Relaxed structures: Ba2Pd6AlB

One point defect at a time was put into Ba2Pd6AlB: Al-on-Pd antisite; Ba vacancy; Ba interstitial. The perfect cell has 30 atoms. Its lattice was held, and the atoms relaxed.

Ba2Pd6AlB (C2/m), relaxed in PBEsol:
{"group": "C2/m", "cell": {"a": 10.297, "b": 5.945, "c": 7.086, "beta": 118.97}, "sites": [["Al", "2a", 0, 0, 0], ["B", "2d", 0, 0.5, 0.5], ["Ba", "4i", 0.2216, 0.5, 0.1647], ["Pd", "4i", 0.2356, 0.5, 0.6725], ["Pd", "8j", 0.0312, 0.2331, 0.327]]}

A neutral Al-on-Pd antisite in Ba2Pd6AlB (C2/m), 30-atom cell, relaxed in PBEsol:
30
Lattice="2.9723 -1.7161 -6.1994 -5.9447 3.4322 -6.1994 8.917 5.1483 0" pbc="T T T"
Ba 0.032 3.396 -11.465
Pd 3.096 3.413 -10.443
Pd 4.503 6.081 -10.438
Al -2.047 1.182 -9.696
B 2.964 5.117 -9.204
Pd 1.292 4.089 -8.352
Pd -0.051 1.687 -8.281
Pd 7.431 4.349 -8.281
Pd -1.488 4.013 -8.238
Pd 4.698 4.431 -8.238
Pd 3.025 6.981 -8.226
Ba 3.053 1.749 -7.319
Ba -3.057 1.765 -6.603
Al 2.79 -1.611 -6.27
Al 0.047 3.397 -6.241
Al 5.999 3.409 -6.241
Ba 3.019 5.139 -5.266
Ba -0.067 0.039 -5.159
Pd 2.93 -0.076 -4.239
Pd 4.537 2.477 -4.244
Pd 7.378 2.515 -4.228
Pd 1.511 2.649 -4.228
Pd -1.199 2.772 -4.087
Pd 5.917 4.8 -4.087
B -2.934 1.694 -3.382
B 2.995 1.739 -3.005
Pd 3.05 3.701 -2.153
Pd -1.402 0.81 -2.123
Pd 1.412 0.754 -2.026
Ba 5.957 3.345 -1.119

A neutral Al-on-Pd antisite in Ba2Pd6AlB (C2/m), 30-atom cell, relaxed in r2SCAN:
30
Lattice="3.0188 -1.7429 -6.2053 -6.0376 3.4858 -6.2053 9.0564 5.2287 0" pbc="T T T"
Ba 0.045 3.474 -11.49
Pd 3.125 3.459 -10.44
Pd 4.622 6.169 -10.403
Al -2.015 1.164 -9.8
B 3.015 5.208 -9.215
Pd -0.081 1.743 -8.314
Pd 1.319 4.163 -8.341
Pd 7.506 4.427 -8.314
Pd -1.475 4.125 -8.244
Pd 4.746 4.444 -8.244
Pd 3.067 7.101 -8.235
Ba 3.083 1.765 -7.323
Ba -3.093 1.786 -6.673
Al 2.85 -1.645 -6.26
Al 0.044 3.456 -6.239
Al 6.085 3.463 -6.239
Ba 3.052 5.196 -5.284
Ba -0.055 0.032 -5.153
Pd 3.007 -0.116 -4.198
Pd 4.605 2.536 -4.234
Pd 7.48 2.566 -4.212
Pd 1.518 2.697 -4.212
Pd -1.228 2.809 -4.102
Pd 6.01 4.888 -4.102
B -2.989 1.726 -3.382
B 3.035 1.756 -3.01
Pd -1.427 0.824 -2.111
Pd 3.092 3.748 -2.136
Pd 1.422 0.765 -2.03
Ba 6.051 3.419 -1.117

A neutral Ba vacancy in Ba2Pd6AlB (C2/m), 30-atom cell, relaxed in PBEsol:
29
Lattice="2.9723 -1.7161 -6.1994 -5.9447 3.4322 -6.1994 8.917 5.1483 0" pbc="T T T"
Ba -0.022 3.178 -11.477
Pd 4.391 6.115 -10.459
Pd 3.103 3.387 -10.385
Pd -1.877 1.084 -10.054
B 2.966 5.123 -9.189
Pd 1.283 4.123 -8.33
Pd -0.023 1.724 -8.182
Pd -1.502 3.993 -8.231
Pd 7.412 4.306 -8.182
Pd 4.708 4.452 -8.231
Pd 3.009 6.996 -8.223
Ba 3.046 1.764 -7.261
Al 2.918 -1.685 -6.192
Al 0.037 3.424 -6.192
Al 5.97 3.404 -6.192
Ba -0.165 0.095 -5.262
Ba 3.182 5.294 -5.278
Pd 2.844 0.004 -4.259
Pd 4.563 2.483 -4.185
Pd 7.372 2.517 -4.208
Pd 1.506 2.653 -4.208
Pd -1.223 2.737 -3.987
Pd 5.935 4.839 -3.987
B -3.008 1.736 -3.249
B 2.991 1.734 -2.99
Pd -1.398 0.807 -2.056
Pd 3.015 3.691 -2.13
Pd 1.391 0.761 -2.024
Ba 5.94 3.344 -1.062

A neutral Ba vacancy in Ba2Pd6AlB (C2/m), 30-atom cell, relaxed in r2SCAN:
29
Lattice="3.0188 -1.7429 -6.2053 -6.0376 3.4858 -6.2053 9.0564 5.2287 0" pbc="T T T"
Ba -0.024 3.22 -11.491
Pd 4.469 6.212 -10.457
Pd 3.145 3.431 -10.382
Pd -1.912 1.104 -10.081
B 3.012 5.203 -9.196
Pd 1.301 4.188 -8.334
Pd -0.038 1.774 -8.215
Pd -1.517 4.073 -8.237
Pd 7.501 4.374 -8.215
Pd 4.771 4.506 -8.237
Pd 3.071 7.106 -8.23
Ba 3.09 1.786 -7.268
Al 2.957 -1.707 -6.198
Al 6.063 3.448 -6.194
Al 0.046 3.482 -6.194
Ba -0.173 0.1 -5.283
Ba 3.238 5.382 -5.286
Pd 2.892 -0.005 -4.252
Pd 4.639 2.533 -4.177
Pd 7.484 2.565 -4.198
Pd 1.521 2.693 -4.198
Pd -1.243 2.777 -3.995
Pd 6.03 4.916 -3.995
B -3.052 1.762 -3.225
B 3.038 1.762 -2.991
Pd -1.392 0.804 -2.084
Pd 3.061 3.751 -2.129
Pd 1.419 0.759 -2.025
Ba 6.036 3.402 -1.063

A neutral Ba interstitial in Ba2Pd6AlB (C2/m), 30-atom cell, relaxed in PBEsol:
31
Lattice="2.9723 -1.7161 -6.1994 -5.9447 3.4322 -6.1994 8.917 5.1483 0" pbc="T T T"
Ba 0.286 3.494 -11.06
Pd 4.198 5.762 -11.072
Pd 3.132 3.257 -10.385
Pd -1.997 1.308 -10.295
B 2.887 5.272 -9.43
Pd 7.202 4.497 -8.49
Pd -0.057 1.856 -8.415
Pd -1.497 4.096 -8.328
Pd 1.304 4.305 -8.312
Pd 4.491 4.672 -8.313
Pd 2.469 6.724 -7.764
Ba 2.905 1.929 -7.51
Ba -3.091 1.902 -6.74
Al 5.854 3.565 -6.367
Al 2.913 -1.479 -6.307
Al -0.003 3.457 -6.275
Ba 8.779 5.208 -6.031
Ba 3.026 5.176 -5.222
Pd 3.327 0.5 -4.811
Pd 1.539 2.598 -4.366
Pd 7.386 2.811 -4.332
Pd 6.048 5.118 -4.28
Pd -1.199 2.472 -4.194
Pd 4.637 2.799 -4.242
B -3.137 1.897 -3.485
Ba 1.142 -0.361 -3.2
B 3.077 1.941 -3.046
Pd 2.792 3.957 -2.323
Pd 7.333 5.893 -2.073
Pd 1.965 1.531 -1.194
Ba 5.514 3.375 -1.221
